Relaxed structures: WMo3

Films of WMo3 with (010) faces were cut to different thicknesses. Each has the bulk's composition, and bare surfaces. Indices refer to the conventional cell of the ordered crystal (Cmmm). On the cubic axes of the simpler crystal in which Mo and W aren't told apart, (010) is of the type {110}. The in-plane lattice was held at the bulk's, and all atoms relaxed.

The (010) surface of WMo3 (Cmmm), 4.4 Å film, relaxed in PBEsol (VASP):
8
Lattice="3.1384 0 0 0 8.8823 0 0 0 15.2185" pbc="T T F"
W 1.569 0 6.582
Mo 0 2.198 6.605
Mo 1.569 4.441 6.632
Mo 0 6.684 6.605
W 0 0 8.637
Mo 1.569 2.198 8.614
Mo 0 4.441 8.587
Mo 1.569 6.684 8.614

The (010) surface of WMo3 (Cmmm), 6.7 Å film, relaxed in PBEsol (VASP):
12
Lattice="3.1384 0 0 0 8.8823 0 0 0 17.4371" pbc="T T F"
W 1.569 0 6.569
Mo 0 2.216 6.584
Mo 1.569 4.441 6.594
Mo 0 6.666 6.584
W 0 0 8.719
Mo 1.569 2.227 8.719
Mo 0 4.441 8.719
Mo 1.569 6.655 8.719
Mo 1.569 4.441 10.843
W 1.569 0 10.868
Mo 0 2.216 10.853
Mo 0 6.666 10.853

The (010) surface of WMo3 (Cmmm), 8.9 Å film, relaxed in PBEsol (VASP):
16
Lattice="3.1384 0 0 0 8.8823 0 0 0 19.6556" pbc="T T F"
W 1.569 0 6.562
Mo 0 2.212 6.575
Mo 1.569 4.441 6.594
Mo 0 6.671 6.575
W 0 0 8.717
Mo 1.569 2.224 8.71
Mo 0 4.441 8.714
Mo 1.569 6.658 8.71
W 1.569 0 10.939
Mo 0 2.224 10.946
Mo 1.569 4.441 10.942
Mo 0 6.658 10.946
W 0 0 13.093
Mo 1.569 2.212 13.081
Mo 0 4.441 13.061
Mo 1.569 6.671 13.081

The (010) surface of WMo3 (Cmmm), 11.1 Å film, relaxed in PBEsol (VASP):
20
Lattice="3.1384 0 0 0 8.8823 0 0 0 21.8741" pbc="T T F"
W 1.569 0 6.582
Mo 0 2.212 6.592
Mo 1.569 4.441 6.606
Mo 0 6.67 6.592
W 0 0 8.716
Mo 1.569 2.225 8.708
Mo 0 4.441 8.709
Mo 1.569 6.657 8.708
W 1.569 0 10.937
Mo 0 2.227 10.937
Mo 1.569 4.441 10.937
Mo 0 6.655 10.937
W 0 0 13.158
Mo 1.569 2.225 13.166
Mo 0 4.441 13.166
Mo 1.569 6.657 13.166
W 1.569 0 15.292
Mo 0 2.212 15.282
Mo 1.569 4.441 15.268
Mo 0 6.67 15.282
